Relaxed structures: HfWN2

Films of HfWN2 with (11-20) faces were cut to different thicknesses. Each has the bulk's composition, and bare surfaces. The in-plane lattice was held at the bulk's, and all atoms relaxed.

The (11-20) surface of HfWN2 (P-6m2), 3.7 Å film, relaxed in PBE (Quantum ESPRESSO):
8
Lattice="4.4008 0 0 0 6.3278 0 0 0 14.8273" pbc="T T F"
N 0.253 5.365 6.151
Hf 2.453 5.374 6.33
N 2.453 0.997 6.85
W 0.253 0.919 7.001
W 0.253 4.082 7.827
N 2.453 4.161 7.977
Hf 2.453 2.211 8.497
N 0.253 2.202 8.676

The (11-20) surface of HfWN2 (P-6m2), 5.5 Å film, relaxed in PBE (Quantum ESPRESSO):
12
Lattice="4.4008 0 0 0 6.3278 0 0 0 16.6547" pbc="T T F"
N 0.253 5.098 6.109
Hf 2.453 5.241 6.355
N 2.453 0.913 6.719
W 0.253 0.71 7.068
Hf 2.453 2.255 8.327
N 0.253 2.539 8.327
N 2.453 4.485 8.327
W 0.253 4.765 8.327
W 0.253 0.71 9.586
N 2.453 0.913 9.935
Hf 2.453 5.241 10.299
N 0.253 5.098 10.546

The (11-20) surface of HfWN2 (P-6m2), 7.3 Å film, relaxed in PBE (Quantum ESPRESSO):
16
Lattice="4.4008 0 0 0 6.3278 0 0 0 18.482" pbc="T T F"
N 0.253 5.015 6.143
Hf 2.453 5.181 6.332
N 2.453 0.797 6.858
W 0.253 0.602 7.189
N 0.253 2.446 8.155
N 2.453 4.389 8.229
Hf 2.453 2.239 8.369
W 0.253 4.643 8.393
W 0.253 1.479 10.089
Hf 2.453 5.403 10.113
N 2.453 1.225 10.253
N 0.253 5.61 10.327
W 0.253 3.766 11.293
N 2.453 3.961 11.624
Hf 2.453 2.017 12.15
N 0.253 1.851 12.339
